Pd3Bi2Te2 (R-3m)

Pd3Bi2Te2 was derived from Pd3Bi2S2 (R-3m) by replacing S by Te.

How was it computed?
The geometry is from PBEsol (VASP, 520 eV cutoff) under symmetry constraints. Values from the machine-learned potential SevenNet-l3i5 follow a separate relaxation.

Computing times, on virtual CPUs of a shared server
Method | k-points | One run
PBEsol (VASP) | 8×8×8 | 4.8 min on 1 CPU
LAK (VASP) | 8×8×8 | 3.8 min on 4 CPUs
SevenNet-l3i5 | n/a | under 1 s on 1 CPU
One run is the wall time to compute the 7-atom cell from scratch, at fixed geometry with those k-points, plus any analysis of its bands, orbitals and charges, which differs between methods.

The density of states is a broadened average over interpolated bands, and can be 20% or more from the value at the Fermi level itself.

Where are the atoms?
{"space_group": "R-3m (No. 166, hexagonal axes)", "abc_angstrom": [5.92, 5.92, 15.383], "angles": [90, 90, 120], "sites": [["Te", "6c", 0, 0, 0.2957], ["Pd", "9d", 0, 0.5, 0.5], ["Bi", "3a", 0, 0, 0], ["Bi", "3b", 0, 0, 0.5]]}

What does the calculation predict?
Property | Method and value
Formation energy (eV/atom) | PBEsol gives −0.273, SevenNet-l3i5 gives −0.305
Volume per atom (Å³) | PBEsol gives 22.23, SevenNet-l3i5 gives 22.93
Bulk modulus (GPa) | SevenNet-l3i5 gives 74
Density of states at E_F (states/eV per atom) | PBEsol gives 0.41
Shear modulus (GPa) | SevenNet-l3i5 gives 23
Debye temperature from elasticity (K) | SevenNet-l3i5 gives 177
Highest phonon at Γ (cm⁻¹) | SevenNet-l3i5 gives 219

It has no band gap in PBEsol, and the states at the Fermi level are mainly Pd d and Bi p.

What is known of its stability?
At 0 K, local-orbital PBEsol in the program SIESTA finds it unstable, with imaginary vibration at the zone centre (down to 39i cm⁻¹).